Relaxed structures: Zr3CuAl3Ge2

One point defect at a time was put into Zr3CuAl3Ge2: Al vacancy; Ge vacancy; Al-on-Ge antisite. The perfect cell has 27 atoms. Its lattice was held, and the atoms relaxed.

Zr3CuAl3Ge2 (P-62m), relaxed in r2SCAN+SOC:
{"group": "P-62m", "cell": {"a": 6.802, "c": 3.825}, "sites": [["Al", "3g", 0, 0.2423, 0.5], ["Cu", "1a", 0, 0, 0], ["Ge", "2d", "1/3", "2/3", 0.5], ["Zr", "3f", 0, 0.6099, 0]]}

A neutral Al vacancy in Zr3CuAl3Ge2 (P-62m), 27-atom cell, relaxed in r2SCAN:
26
Lattice="3.4013 5.8912 3.8246 -6.8026 0 3.8246 3.4013 -5.8912 3.8246" pbc="T T T"
Al 0.851 -1.44 1.908
Al -1.637 0 1.918
Al 0.851 1.44 1.908
Zr 2.062 -3.588 3.805
Zr -1.334 -2.315 3.817
Cu -6.766 0 3.832
Zr -4.06 0 3.846
Cu -0.017 0 3.815
Zr 2.681 0 3.799
Zr -1.334 2.315 3.817
Zr 2.062 3.588 3.805
Ge 0.007 -3.912 5.725
Ge 3.365 -1.963 5.734
Al 0.756 -1.385 5.733
Al 0.756 1.385 5.733
Ge 3.365 1.963 5.734
Ge 0.007 3.912 5.725
Ge -3.335 -1.915 5.751
Ge -3.335 1.915 5.751
Cu -0.052 0 7.644
Zr -1.328 -2.328 7.678
Zr 2.633 0 7.656
Zr -1.328 2.328 7.678
Al 0.822 -1.43 9.57
Al -1.659 0 9.553
Al 0.822 1.43 9.57

A neutral Al vacancy in Zr3CuAl3Ge2 (P-62m), 27-atom cell, relaxed in PBEsol:
26
Lattice="3.3877 5.8677 3.7877 -6.7754 0 3.7877 3.3877 -5.8677 3.7877" pbc="T T T"
Al 0.856 -1.438 1.893
Al -1.638 0 1.889
Al 0.856 1.438 1.893
Zr 2.056 -3.563 3.768
Zr -1.332 -2.309 3.776
Cu -6.741 0 3.795
Zr -4.04 0 3.802
Cu -0.028 0 3.782
Zr 2.675 0 3.769
Zr -1.332 2.309 3.776
Zr 2.056 3.563 3.768
Ge 0.006 -3.898 5.666
Ge 3.352 -1.955 5.682
Ge -3.306 -1.89 5.698
Al 0.752 -1.388 5.678
Al 0.752 1.388 5.678
Ge -3.306 1.89 5.698
Ge 3.352 1.955 5.682
Ge 0.006 3.898 5.666
Zr -1.322 -2.33 7.61
Cu -0.073 0 7.564
Zr 2.621 0 7.582
Zr -1.322 2.33 7.61
Al 0.819 -1.434 9.474
Al -1.663 0 9.471
Al 0.819 1.434 9.474

A neutral Al vacancy in Zr3CuAl3Ge2 (P-62m), 27-atom cell, relaxed in r2SCAN+SOC:
26
Lattice="3.401 5.8907 3.8247 -6.802 0 3.8247 3.401 -5.8907 3.8247" pbc="T T T"
Al 0.851 -1.441 1.907
Al -1.639 0 1.916
Al 0.851 1.441 1.907
Zr 2.063 -3.587 3.804
Zr -1.333 -2.316 3.816
Cu -6.768 0 3.833
Zr -4.061 0 3.847
Cu -0.019 0 3.813
Zr 2.682 0 3.795
Zr -1.333 2.316 3.816
Zr 2.063 3.587 3.804
Ge 0.007 -3.909 5.727
Ge 3.366 -1.962 5.735
Al 0.758 -1.382 5.732
Al 0.758 1.382 5.732
Ge 3.366 1.962 5.735
Ge 0.007 3.909 5.727
Ge -3.335 -1.915 5.751
Ge -3.335 1.915 5.751
Cu -0.053 0 7.645
Zr -1.329 -2.328 7.68
Zr 2.632 0 7.659
Zr -1.329 2.328 7.68
Al 0.822 -1.429 9.572
Al -1.661 0 9.556
Al 0.822 1.429 9.572

A neutral Ge vacancy in Zr3CuAl3Ge2 (P-62m), 27-atom cell, relaxed in r2SCAN:
{"group": "R3", "cell": {"a": 11.782, "c": 11.474}, "sites": [["Al", "9b", 0.0778, 0.253, 0.1676], ["Al", "9b", 0.0794, 0.4937, 0.1672], ["Al", "9b", 0.0813, 0.2479, 0.8312], ["Cu", "9b", 0.0002, 0.331, 0.9998], ["Ge", "3a", 0, 0, 0.1642], ["Ge", "3a", 0, 0, 0.5057], ["Ge", "9b", 0.0016, 0.67, 0.1669], ["Zr", "9b", 0.1979, 0.1305, 0.994], ["Zr", "9b", 0.2002, 0.1288, 0.3348], ["Zr", "9b", 0.202, 0.7378, 0.3375]]}

A neutral Ge vacancy in Zr3CuAl3Ge2 (P-62m), 27-atom cell, relaxed in PBEsol:
{"group": "R3", "cell": {"a": 11.735, "c": 11.363}, "sites": [["Al", "9b", 0.0782, 0.2526, 0.8343], ["Al", "9b", 0.0798, 0.4947, 0.8338], ["Al", "9b", 0.0808, 0.2462, 0.498], ["Cu", "9b", 0.0024, 0.3356, 0.3331], ["Ge", "3a", 0, 0, 0.1718], ["Ge", "3a", 0, 0, 0.831], ["Ge", "9b", 0.0014, 0.6699, 0.8335], ["Zr", "9b", 0.1981, 0.1311, 0.6612], ["Zr", "9b", 0.2002, 0.1292, 0.0013], ["Zr", "9b", 0.2017, 0.7371, 0.0039]]}

A neutral Ge vacancy in Zr3CuAl3Ge2 (P-62m), 27-atom cell, relaxed in r2SCAN+SOC:
{"group": "R3", "cell": {"a": 11.781, "c": 11.474}, "sites": [["Al", "9b", 0.0779, 0.2531, 0.1676], ["Al", "9b", 0.0795, 0.4938, 0.1671], ["Al", "9b", 0.0812, 0.2479, 0.8314], ["Cu", "9b", 0.0022, 0.3355, 0.6665], ["Ge", "3a", 0, 0, 0.1642], ["Ge", "3a", 0, 0, 0.5055], ["Ge", "9b", 0.0016, 0.67, 0.1668], ["Zr", "9b", 0.1979, 0.1304, 0.9941], ["Zr", "9b", 0.2003, 0.1288, 0.3348], ["Zr", "9b", 0.202, 0.7377, 0.3374]]}

A neutral Al-on-Ge antisite in Zr3CuAl3Ge2 (P-62m), 27-atom cell, relaxed in r2SCAN:
{"group": "R3", "cell": {"a": 11.782, "c": 11.474}, "sites": [["Al", "3a", 0, 0, 0.8333], ["Al", "9b", 0.0801, 0.4937, 0.8332], ["Al", "9b", 0.0802, 0.4943, 0.167], ["Al", "9b", 0.0804, 0.2501, 0.8332], ["Cu", "9b", 0, 0.3339, 0.6666], ["Ge", "3a", 0, 0, 0.166], ["Ge", "3a", 0, 0, 0.5008], ["Ge", "9b", 0, 0.6666, 0.8333], ["Zr", "9b", 0.2017, 0.7392, 0.6675], ["Zr", "9b", 0.2024, 0.7399, 0.3326], ["Zr", "9b", 0.2024, 0.1297, 0.3333]]}

A neutral Al-on-Ge antisite in Zr3CuAl3Ge2 (P-62m), 27-atom cell, relaxed in PBEsol:
{"group": "R3", "cell": {"a": 11.735, "c": 11.363}, "sites": [["Al", "3a", 0, 0, 0.5], ["Al", "9b", 0.0806, 0.4946, 0.4997], ["Al", "9b", 0.0806, 0.4952, 0.8337], ["Al", "9b", 0.0807, 0.2499, 0.4999], ["Cu", "9b", 0.0004, 0.3334, 0.6666], ["Ge", "3a", 0, 0, 0.1676], ["Ge", "3a", 0, 0, 0.8326], ["Ge", "9b", 0.0001, 0.6666, 0.1667], ["Zr", "9b", 0.2013, 0.739, 0.3345], ["Zr", "9b", 0.2018, 0.7395, 0.9989], ["Zr", "9b", 0.2022, 0.1299, 0]]}

A neutral Al-on-Ge antisite in Zr3CuAl3Ge2 (P-62m), 27-atom cell, relaxed in r2SCAN+SOC:
{"group": "R3", "cell": {"a": 11.781, "c": 11.474}, "sites": [["Al", "3a", 0, 0, 0.8332], ["Al", "9b", 0.0802, 0.4939, 0.8332], ["Al", "9b", 0.0804, 0.4945, 0.167], ["Al", "9b", 0.0805, 0.2501, 0.8331], ["Cu", "9b", 0.0001, 0.3339, 0.6667], ["Ge", "3a", 0, 0, 0.1659], ["Ge", "3a", 0, 0, 0.501], ["Ge", "9b", 0.0001, 0.6665, 0.8333], ["Zr", "9b", 0.2017, 0.7392, 0.6673], ["Zr", "9b", 0.2023, 0.1295, 0.3333], ["Zr", "9b", 0.2023, 0.74, 0.3327]]}
